Relaxed structures: FeIrGa

Films of FeIrGa with (10-10) faces were cut to different thicknesses. Each has the bulk's composition, and bare surfaces. Indices refer to the conventional cell of the ordered crystal (P-62m). The in-plane lattice was held at the bulk's, and all atoms relaxed.

The (10-10) surface of FeIrGa (P-62m), 4.1 Å film, spin-polarized, relaxed in PBEsol:
6
Lattice="7.1138 0 0 0 2.7786 0 0 0 15.4986" pbc="T T F"
Ga 6.079 1.389 6.364
Ir 3.498 1.389 6.833
Fe 1.36 0 7.086
Fe 4.917 0 8.412
Ir 7.055 1.389 8.665
Ga 2.522 1.389 9.134

The (10-10) surface of FeIrGa (P-62m), 4.1 Å film, spin-polarized, relaxed in r2SCAN:
6
Lattice="7.1587 0 0 0 2.8403 0 0 0 15.4986" pbc="T T F"
Ga 6.094 1.42 6.344
Ir 3.542 1.42 6.871
Fe 1.37 0 7.073
Fe 4.949 0 8.426
Ir 7.121 1.42 8.628
Ga 2.514 1.42 9.155

The (10-10) surface of FeIrGa (P-62m), 10.3 Å film, spin-polarized, relaxed in PBEsol:
15
Lattice="7.1138 0 0 0 2.7786 0 0 0 21.6592" pbc="T T F"
Ga 6.109 1.389 6.413
Ir 3.52 1.389 6.821
Fe 1.309 0 6.976
Fe 4.911 0 8.487
Ir 7.11 1.389 8.782
Ga 2.487 1.389 9.021
Fe 0.899 0 10.83
Ir 3.553 0 10.83
Ga 5.656 1.389 10.83
Ga 2.487 1.389 12.639
Ir 7.11 1.389 12.877
Fe 4.911 0 13.172
Fe 1.309 0 14.683
Ir 3.52 1.389 14.838
Ga 6.109 1.389 15.246

The (10-10) surface of FeIrGa (P-62m), 10.3 Å film, spin-polarized, relaxed in r2SCAN:
15
Lattice="7.1587 0 0 0 2.8403 0 0 0 21.6592" pbc="T T F"
Ga 6.112 1.42 6.357
Ir 3.559 1.42 6.831
Fe 1.34 0 6.98
Fe 4.94 0 8.471
Ir 7.157 1.42 8.747
Ga 2.507 1.42 9.034
Fe 0.878 0 10.83
Ir 3.584 0 10.83
Ga 5.693 1.42 10.83
Ga 2.507 1.42 12.625
Ir 7.157 1.42 12.912
Fe 4.94 0 13.188
Fe 1.34 0 14.68
Ir 3.559 1.42 14.828
Ga 6.112 1.42 15.302

The (10-10) surface of FeIrGa (P-62m), 16.4 Å film, spin-polarized, relaxed in PBEsol:
24
Lattice="7.1138 0 0 0 2.7786 0 0 0 27.8198" pbc="T T F"
Ga 6.104 1.389 6.42
Ir 3.513 1.389 6.819
Fe 1.302 0 6.974
Fe 4.908 0 8.485
Ir 0.003 1.389 8.785
Ga 2.49 1.389 9.024
Fe 0.906 0 10.839
Ir 3.557 0 10.833
Ga 5.666 1.389 10.825
Ga 2.5 1.389 12.664
Ir 0 1.389 12.886
Fe 4.886 0 13.119
Fe 1.33 0 14.7
Ir 3.557 1.389 14.934
Ga 6.056 1.389 15.156
Ir 0 0 16.987
Fe 4.463 0 16.981
Ga 2.109 1.389 16.995
Ga 6.047 1.389 18.796
Ir 3.56 1.389 19.035
Fe 1.351 0 19.334
Fe 4.859 0 20.846
Ir 7.07 1.389 21.001
Ga 2.547 1.389 21.4

The (10-10) surface of FeIrGa (P-62m), 16.4 Å film, spin-polarized, relaxed in r2SCAN:
24
Lattice="7.1587 0 0 0 2.8403 0 0 0 27.8198" pbc="T T F"
Ga 6.113 1.42 6.34
Ir 3.555 1.42 6.814
Fe 1.342 0 6.956
Fe 4.942 0 8.445
Ir 0.006 1.42 8.729
Ga 2.513 1.42 9.021
Fe 0.885 0 10.816
Ir 3.583 0 10.82
Ga 5.693 1.42 10.798
Ga 2.514 1.42 12.642
Ir 7.153 1.42 12.88
Fe 4.92 0 13.13
Fe 1.341 0 14.69
Ir 3.574 1.42 14.94
Ga 6.094 1.42 15.178
Ir 0.003 0 17
Fe 4.464 0 17.004
Ga 2.114 1.42 17.021
Ga 6.093 1.42 18.799
Ir 3.585 1.42 19.09
Fe 1.363 0 19.375
Fe 4.922 0 20.864
Ir 7.134 1.42 21.005
Ga 2.534 1.42 21.479
